Relaxed structures: TaC

In TaC, one C atom in 27 was replaced by Si, S or Ge. All runs used one cell of 54 atoms, in which the atoms and the lattice relaxed.

TaC (Fm-3m), relaxed in optPBE-vdW (VASP):
{"group": "Fm-3m", "cell": {"a": 4.493}, "sites": [["C", "4b", 0, 0, 0.5], ["Ta", "4a", 0, 0, 0]]}

Si substituting for C in TaC (Fm-3m), 1 in 27, relaxed in r2SCAN (our DFT code):
{"group": "Fm-3m", "cell": {"a": 13.469}, "sites": [["C", "24e", 0, 0, 0.1633], ["C", "32f", 0.1665, 0.1665, 0.1665], ["C", "48i", 0, 0.1669, 0.3331], ["Si", "4b", 0, 0, 0.5], ["Ta", "4a", 0, 0, 0], ["Ta", "24e", 0, 0, 0.321], ["Ta", "32f", 0.1674, 0.1674, 0.3326], ["Ta", "48h", 0, 0.1675, 0.1675]]}

Si substituting for C in TaC (Fm-3m), 1 in 27, relaxed in PBEsol (our DFT code):
{"group": "Fm-3m", "cell": {"a": 13.401}, "sites": [["C", "24e", 0, 0, 0.1631], ["C", "32f", 0.1667, 0.1667, 0.1667], ["C", "48i", 0, 0.1668, 0.3332], ["Si", "4b", 0, 0, 0.5], ["Ta", "4a", 0, 0, 0], ["Ta", "24e", 0, 0, 0.3207], ["Ta", "32f", 0.1671, 0.1671, 0.3329], ["Ta", "48h", 0, 0.1673, 0.1673]]}

Si substituting for C in TaC (Fm-3m), 1 in 27, relaxed in optPBE-vdW (VASP):
{"group": "Fm-3m", "cell": {"a": 13.563}, "sites": [["C", "24e", 0, 0, 0.1631], ["C", "32f", 0.1665, 0.1665, 0.1665], ["C", "48i", 0, 0.1668, 0.3332], ["Si", "4b", 0, 0, 0.5], ["Ta", "4a", 0, 0, 0], ["Ta", "24e", 0, 0, 0.3208], ["Ta", "32f", 0.1674, 0.1674, 0.3326], ["Ta", "48h", 0, 0.1675, 0.1675]]}

Si substituting for C in TaC (Fm-3m), 1 in 27, relaxed in HSE06 (our DFT code):
{"group": "Fm-3m", "cell": {"a": 13.429}, "sites": [["C", "24e", 0, 0, 0.1634], ["C", "32f", 0.1664, 0.1664, 0.1664], ["C", "48i", 0, 0.1668, 0.3332], ["Si", "4b", 0, 0, 0.5], ["Ta", "4a", 0, 0, 0], ["Ta", "24e", 0, 0, 0.321], ["Ta", "32f", 0.1675, 0.1675, 0.3325], ["Ta", "48h", 0, 0.1675, 0.1675]]}

S substituting for C in TaC (Fm-3m), 1 in 27, relaxed in r2SCAN (our DFT code):
{"group": "Fm-3m", "cell": {"a": 13.462}, "sites": [["C", "24e", 0, 0, 0.1629], ["C", "32f", 0.1669, 0.1669, 0.1669], ["C", "48i", 0, 0.1662, 0.3338], ["S", "4b", 0, 0, 0.5], ["Ta", "4a", 0, 0, 0], ["Ta", "24e", 0, 0, 0.3177], ["Ta", "32f", 0.1663, 0.1663, 0.3337], ["Ta", "48h", 0, 0.1681, 0.1681]]}

S substituting for C in TaC (Fm-3m), 1 in 27, relaxed in PBEsol (our DFT code):
{"group": "Fm-3m", "cell": {"a": 13.392}, "sites": [["C", "24e", 0, 0, 0.1629], ["C", "32f", 0.1669, 0.1669, 0.1669], ["C", "48i", 0, 0.1663, 0.3337], ["S", "4b", 0, 0, 0.5], ["Ta", "4a", 0, 0, 0], ["Ta", "24e", 0, 0, 0.3185], ["Ta", "32f", 0.1663, 0.1663, 0.3337], ["Ta", "48h", 0, 0.1677, 0.1677]]}

S substituting for C in TaC (Fm-3m), 1 in 27, relaxed in optPBE-vdW (VASP):
{"group": "Fm-3m", "cell": {"a": 13.557}, "sites": [["C", "24e", 0, 0, 0.1628], ["C", "32f", 0.1669, 0.1669, 0.1669], ["C", "48i", 0, 0.1662, 0.3338], ["S", "4b", 0, 0, 0.5], ["Ta", "4a", 0, 0, 0], ["Ta", "24e", 0, 0, 0.3177], ["Ta", "32f", 0.1663, 0.1663, 0.3337], ["Ta", "48h", 0, 0.168, 0.168]]}

S substituting for C in TaC (Fm-3m), 1 in 27, relaxed in HSE06 (our DFT code):
{"group": "Fm-3m", "cell": {"a": 13.422}, "sites": [["C", "24e", 0, 0, 0.163], ["C", "32f", 0.1669, 0.1669, 0.1669], ["C", "48i", 0, 0.1663, 0.3337], ["S", "4b", 0, 0, 0.5], ["Ta", "4a", 0, 0, 0], ["Ta", "24e", 0, 0, 0.318], ["Ta", "32f", 0.1663, 0.1663, 0.3337], ["Ta", "48h", 0, 0.1681, 0.1681]]}

Ge substituting for C in TaC (Fm-3m), 1 in 27, relaxed in r2SCAN (our DFT code):
{"group": "Fm-3m", "cell": {"a": 13.481}, "sites": [["C", "24e", 0, 0, 0.1627], ["C", "32f", 0.1666, 0.1666, 0.1666], ["C", "48i", 0, 0.1668, 0.3332], ["Ge", "4b", 0, 0, 0.5], ["Ta", "4a", 0, 0, 0], ["Ta", "24e", 0, 0, 0.319], ["Ta", "32f", 0.1671, 0.1671, 0.3329], ["Ta", "48h", 0, 0.1675, 0.1675]]}

Ge substituting for C in TaC (Fm-3m), 1 in 27, relaxed in PBEsol (our DFT code):
{"group": "Fm-3m", "cell": {"a": 13.412}, "sites": [["C", "24e", 0, 0, 0.1625], ["C", "32f", 0.1668, 0.1668, 0.1668], ["C", "48i", 0, 0.1668, 0.3332], ["Ge", "4b", 0, 0, 0.5], ["Ta", "4a", 0, 0, 0], ["Ta", "24e", 0, 0, 0.3189], ["Ta", "32f", 0.1669, 0.1669, 0.3331], ["Ta", "48h", 0, 0.1673, 0.1673]]}

Ge substituting for C in TaC (Fm-3m), 1 in 27, relaxed in optPBE-vdW (VASP):
{"group": "Fm-3m", "cell": {"a": 13.575}, "sites": [["C", "24e", 0, 0, 0.1626], ["C", "32f", 0.1666, 0.1666, 0.1666], ["C", "48i", 0, 0.1668, 0.3332], ["Ge", "4b", 0, 0, 0.5], ["Ta", "4a", 0, 0, 0], ["Ta", "24e", 0, 0, 0.3189], ["Ta", "32f", 0.1671, 0.1671, 0.3329], ["Ta", "48h", 0, 0.1675, 0.1675]]}

Ge substituting for C in TaC (Fm-3m), 1 in 27, relaxed in HSE06 (our DFT code):
{"group": "Fm-3m", "cell": {"a": 13.441}, "sites": [["C", "24e", 0, 0, 0.1628], ["C", "32f", 0.1666, 0.1666, 0.1666], ["C", "48i", 0, 0.1668, 0.3332], ["Ge", "4b", 0, 0, 0.5], ["Ta", "4a", 0, 0, 0], ["Ta", "24e", 0, 0, 0.3191], ["Ta", "32f", 0.1672, 0.1672, 0.3328], ["Ta", "48h", 0, 0.1675, 0.1675]]}
